Relaxed structures: Pt3Ag5

In Pt3Ag5, every Ag atom was replaced by Cu, Au or Hg. Each began in the structure of Pt3Ag5, and the atoms and the lattice relaxed within its symmetry.

Pt3Ag5 (Cmmm), relaxed in r2SCAN-L (VASP):
{"group": "Cmmm", "cell": {"a": 8.022, "b": 8.381, "c": 3.998}, "sites": [["Ag", "2b", 0, 0.5, 0], ["Ag", "4e", 0.25, 0.25, 0], ["Ag", "4j", 0, 0.2535, 0.5], ["Pt", "2a", 0, 0, 0], ["Pt", "4h", 0.2416, 0, 0.5]]}

Pt3Cu5 (Cmmm), relaxed in r2SCAN-L (VASP):
{"group": "Cmmm", "cell": {"a": 7.309, "b": 7.669, "c": 3.822}, "sites": [["Cu", "2b", 0, 0.5, 0], ["Cu", "4e", 0.25, 0.25, 0], ["Cu", "4h", 0.2489, 0, 0.5], ["Pt", "2a", 0, 0, 0], ["Pt", "4j", 0, 0.2609, 0.5]]}

Pt3Au5 (Cmmm), relaxed in PBEsol (VASP):
{"group": "Cmmm", "cell": {"a": 8.092, "b": 8.185, "c": 3.91}, "sites": [["Au", "2b", 0, 0.5, 0], ["Au", "4e", 0.25, 0.25, 0], ["Au", "4j", 0, 0.2495, 0.5], ["Pt", "2a", 0, 0, 0], ["Pt", "4h", 0.2454, 0, 0.5]]}

Pt3Au5 (Cmmm), relaxed in r2SCAN-L (VASP):
{"group": "Cmmm", "cell": {"a": 8.203, "b": 8.369, "c": 3.984}, "sites": [["Au", "2b", 0, 0.5, 0], ["Au", "4e", 0.25, 0.25, 0], ["Au", "4j", 0, 0.2494, 0.5], ["Pt", "2a", 0, 0, 0], ["Pt", "4h", 0.2448, 0, 0.5]]}

Pt3Hg5 (Cmmm), unstable to distortion according to a learned potential, relaxed in PBEsol (VASP):
{"group": "Cmmm", "cell": {"a": 7.734, "b": 8.638, "c": 4.359}, "sites": [["Hg", "2b", 0, 0.5, 0], ["Hg", "4e", 0.25, 0.25, 0], ["Hg", "4j", 0, 0.2173, 0.5], ["Pt", "2a", 0, 0, 0], ["Pt", "4h", 0.2227, 0.5, 0.5]]}

Pt3Hg5 (Cmmm), unstable to distortion according to a learned potential, relaxed in r2SCAN-L (VASP):
{"group": "Cmmm", "cell": {"a": 7.795, "b": 8.869, "c": 4.495}, "sites": [["Hg", "2b", 0, 0.5, 0], ["Hg", "4e", 0.25, 0.25, 0], ["Hg", "4j", 0, 0.2094, 0.5], ["Pt", "2a", 0, 0, 0], ["Pt", "4h", 0.2143, 0.5, 0.5]]}

Pt3Hg5 (Cmmm), held on the lattice of Pt3Ag5, relaxed in r2SCAN (VASP):
{"group": "Cmmm", "cell": {"a": 7.959, "b": 8.332, "c": 3.965}, "sites": [["Hg", "2b", 0, 0.5, 0], ["Hg", "4e", 0.25, 0.25, 0], ["Hg", "4j", 0, 0.2335, 0.5], ["Pt", "2a", 0, 0, 0], ["Pt", "4h", 0.2409, 0.5, 0.5]]}

Pt3Hg5 (Cmmm), held on the lattice of Pt3Ag5, relaxed in PBEsol (VASP):
{"group": "Cmmm", "cell": {"a": 7.896, "b": 8.196, "c": 3.929}, "sites": [["Hg", "2b", 0, 0.5, 0], ["Hg", "4e", 0.25, 0.25, 0], ["Hg", "4j", 0, 0.2354, 0.5], ["Pt", "2a", 0, 0, 0], ["Pt", "4h", 0.242, 0.5, 0.5]]}

Pt3Hg5 (Cmmm), held on the lattice of Pt3Ag5, relaxed in r2SCAN-L (VASP):
{"group": "Cmmm", "cell": {"a": 8.022, "b": 8.381, "c": 3.998}, "sites": [["Hg", "2b", 0, 0.5, 0], ["Hg", "4e", 0.25, 0.25, 0], ["Hg", "4j", 0, 0.233, 0.5], ["Pt", "2a", 0, 0, 0], ["Pt", "4h", 0.2406, 0.5, 0.5]]}
